Relaxed structures: Ta3Ti

One point defect at a time was put into Ta3Ti: Ti vacancy; H interstitial. The perfect cell has 32 atoms. Its lattice was held, and the atoms relaxed.

A neutral Ti vacancy in Ta3Ti (Fm-3m), 32-atom cell, relaxed in PBE:
{"group": "Fm-3m", "cell": {"a": 13.201}, "sites": [["Ta", "8c", 0.25, 0.25, 0.25], ["Ta", "24e", 0, 0, 0.2574], ["Ta", "32f", 0.1177, 0.1177, 0.1177], ["Ta", "32f", 0.1265, 0.1265, 0.3735], ["Ti", "4b", 0, 0, 0.5], ["Ti", "24d", 0, 0.25, 0.25]]}

A neutral H interstitial in Ta3Ti (Fm-3m), 32-atom cell, relaxed in PBE:
33
Lattice="-6.6006 0 -6.6006 -6.6006 -6.6006 0 -6.6006 6.6006 0" pbc="T T T"
Ti -16.498 -3.254 -6.599
Ta -16.51 0 -6.591
Ti -13.237 0 -6.574
Ti -6.61 0 -6.565
Ti -16.498 3.254 -6.599
Ta -11.567 -1.642 -4.967
Ta -8.264 -1.646 -4.964
Ta -11.567 1.642 -4.967
Ta -8.264 1.646 -4.964
Ta -11.552 -4.964 -4.934
Ta -14.839 -1.638 -4.945
Ta -14.839 1.638 -4.945
Ta -11.552 4.964 -4.934
Ta -9.895 -3.279 -3.307
Ti -6.601 -3.297 -3.297
Ti -16.457 0 -3.293
Ta -13.205 0 -3.305
Ti -9.929 0 -3.324
Ta -6.631 0 -3.34
Ta -9.895 3.279 -3.307
Ti -6.601 3.297 -3.297
Ta -11.565 -1.654 -1.651
Ta -4.895 -1.737 -1.653
Ta -8.284 -1.642 -1.657
Ta -8.284 1.642 -1.657
Ta -11.565 1.654 -1.651
Ta -4.895 1.737 -1.653
Ta -8.245 -4.935 -1.642
H -5.727 0 -1.628
Ta -8.245 4.935 -1.642
Ta -6.602 -3.3 -0.002
Ta -3.283 0 -0.003
Ta -6.602 3.3 -0.002
